Relaxed structures: CsSrI3

In CsSrI3, every I atom was replaced by Cl or Br. Each began in the structure of CsSrI3, and the atoms and the lattice relaxed within its symmetry.

CsSrI3 (Cm), unstable to distortion according to a learned potential, relaxed in PBEsol (VASP):
{"group": "Cm", "cell": {"a": 9.022, "b": 8.972, "c": 6.39, "beta": 91.21}, "sites": [["Cs", "2a", 0.4769, 0.5, 0.068], ["I", "2a", 0.0212, 0.5, 0.9787], ["I", "4b", 0.2507, 0.2465, 0.4553], ["Sr", "2a", 0.0038, 0.5, 0.4816]]}

CsSrI3 (Cm), unstable to distortion according to a learned potential, relaxed in LDA (SIESTA):
{"group": "Cm", "cell": {"a": 8.793, "b": 8.755, "c": 6.235, "beta": 91.1}, "sites": [["Cs", "2a", 0.4864, 0.5, 0.9465], ["I", "2a", 0.0296, 0.5, 0.0121], ["I", "4b", 0.2438, 0.2427, 0.5483], ["Sr", "2a", 0.4996, 0, 0.5059]]}

CsSrCl3 (Cm), unstable to distortion according to a learned potential, relaxed in PBEsol (VASP):
{"group": "Cm", "cell": {"a": 7.957, "b": 7.939, "c": 5.636, "beta": 90.5}, "sites": [["Cl", "2a", 0.0093, 0.5, 0.9863], ["Cl", "4b", 0.2521, 0.2509, 0.4654], ["Cs", "2a", 0.4889, 0.5, 0.0331], ["Sr", "2a", 0.0008, 0.5, 0.4886]]}

CsSrCl3 (Cm), unstable to distortion according to a learned potential, relaxed in LDA (SIESTA):
{"group": "Cm", "cell": {"a": 7.781, "b": 7.776, "c": 5.506, "beta": 91.61}, "sites": [["Cl", "2a", 0.0339, 0.5, 0.0081], ["Cl", "4b", 0.2376, 0.2378, 0.5409], ["Cs", "2a", 0.4956, 0.5, 0.9682], ["Sr", "2a", 0.4986, 0, 0.503]]}

CsSrBr3 (Cm), unstable to distortion according to a learned potential, relaxed in PBEsol (VASP):
{"group": "Cm", "cell": {"a": 8.372, "b": 8.347, "c": 5.932, "beta": 90.84}, "sites": [["Br", "2a", 0.0099, 0.5, 0.9844], ["Br", "4b", 0.2534, 0.2514, 0.4624], ["Cs", "2a", 0.4852, 0.5, 0.0427], ["Sr", "2a", 0.0015, 0.5, 0.487]]}

CsSrBr3 (Cm), unstable to distortion according to a learned potential, relaxed in LDA (SIESTA):
{"group": "Cm", "cell": {"a": 8.183, "b": 8.143, "c": 5.797, "beta": 91.7}, "sites": [["Br", "2a", 0.0324, 0.5, 0.0069], ["Br", "4b", 0.2404, 0.2408, 0.5468], ["Cs", "2a", 0.4922, 0.5, 0.9606], ["Sr", "2a", 0.4979, 0, 0.5001]]}

CsSrBr3 (Cm), held on the lattice of CsSrI3, relaxed in PBEsol (VASP):
{"group": "Cm", "cell": {"a": 9.023, "b": 8.97, "c": 6.389, "beta": 91.13}, "sites": [["Br", "2a", 0.0218, 0.5, 0.9679], ["Br", "4b", 0.2499, 0.2461, 0.4367], ["Cs", "2a", 0.4783, 0.5, 0.1274], ["Sr", "2a", 0.0033, 0.5, 0.4701]]}

CsSrBr3 (Cm), held on the lattice of CsSrI3, relaxed in LDA (SIESTA):
{"group": "Cm", "cell": {"a": 8.767, "b": 8.778, "c": 6.22, "beta": 92.9}, "sites": [["Br", "2a", 0.4668, 0, 0.0261], ["Br", "4b", 0.2515, 0.2556, 0.5608], ["Cs", "2a", 0.0373, 0, 0.8895], ["Sr", "2a", 0.4962, 0, 0.5239]]}
